Relaxed structures: Mn2V2O7

In Mn2V2O7, a fraction x of the Mn atoms was replaced by Cd. Every composition used one cell of 11 atoms with 2 of these sites, and the atoms and the lattice relaxed.

Mn2V2O7 (C2/m), spin-polarized, relaxed in LDA (our DFT code):
{"group": "C2/m", "cell": {"a": 6.116, "b": 8.501, "c": 4.968, "beta": 101.01}, "sites": [["Mn", "4g", 0, 0.1853, 0], ["O", "2d", 0, 0.5, 0.5], ["O", "4i", 0.0723, 0, 0.2729], ["O", "8j", 0.2258, 0.3293, 0.1973], ["V", "4i", 0.2477, 0, 0.609]]}

Mn2V2O7 (C2/m), spin-polarized, relaxed in AM05 (SIESTA):
{"group": "C2/m", "cell": {"a": 6.276, "b": 8.673, "c": 5.011, "beta": 101.47}, "sites": [["Mn", "4g", 0, 0.1862, 0], ["O", "2d", 0, 0.5, 0.5], ["O", "4i", 0.0751, 0, 0.277], ["O", "8j", 0.2271, 0.333, 0.2003], ["V", "4i", 0.2491, 0.5, 0.393]]}

MnCdV2O7 (C2), spin-polarized, not the ground state, relaxed in LDA (our DFT code):
{"group": "C2", "cell": {"a": 6.491, "b": 8.603, "c": 4.929, "beta": 101.52}, "sites": [["Cd", "2a", 0, 0.7979, 0], ["Mn", "2a", 0, 0.1809, 0], ["O", "2b", 0, 0.5379, 0.5], ["O", "4c", 0.0866, 0.9991, 0.2791], ["O", "4c", 0.2018, 0.3315, 0.2256], ["O", "4c", 0.2396, 0.1595, 0.8054], ["V", "4c", 0.2399, 0.5016, 0.4037]]}

MnCdV2O7 (C2), spin-polarized, not the ground state, relaxed in r2SCAN (our DFT code):
{"group": "C2", "cell": {"a": 6.888, "b": 8.761, "c": 4.949, "beta": 103.21}, "sites": [["Cd", "2a", 0, 0.7972, 0], ["Mn", "2a", 0, 0.1829, 0], ["O", "2b", 0, 0.5369, 0.5], ["O", "4c", 0.1004, 0.9972, 0.2826], ["O", "4c", 0.2093, 0.3371, 0.2279], ["O", "4c", 0.2434, 0.1546, 0.7984], ["V", "4c", 0.228, 0.5026, 0.4072]]}

MnCdV2O7 (C2), spin-polarized, not the ground state, relaxed in AM05 (SIESTA):
{"group": "C2", "cell": {"a": 6.776, "b": 8.75, "c": 4.95, "beta": 102.6}, "sites": [["Cd", "2a", 0, 0.7972, 0], ["Mn", "2a", 0, 0.1822, 0], ["O", "2b", 0, 0.538, 0.5], ["O", "4c", 0.0954, 0.9987, 0.2809], ["O", "4c", 0.2064, 0.3347, 0.2277], ["O", "4c", 0.241, 0.1558, 0.8018], ["V", "4c", 0.2316, 0.5021, 0.4061]]}

Cd2V2O7 (C2/m), relaxed in LDA (our DFT code):
{"group": "C2/m", "cell": {"a": 6.837, "b": 8.889, "c": 4.967, "beta": 102.67}, "sites": [["Cd", "4g", 0, 0.1942, 0], ["O", "2d", 0, 0.5, 0.5], ["O", "4i", 0.0979, 0, 0.2873], ["O", "8j", 0.2384, 0.3421, 0.2209], ["V", "4i", 0.2317, 0.5, 0.4083]]}
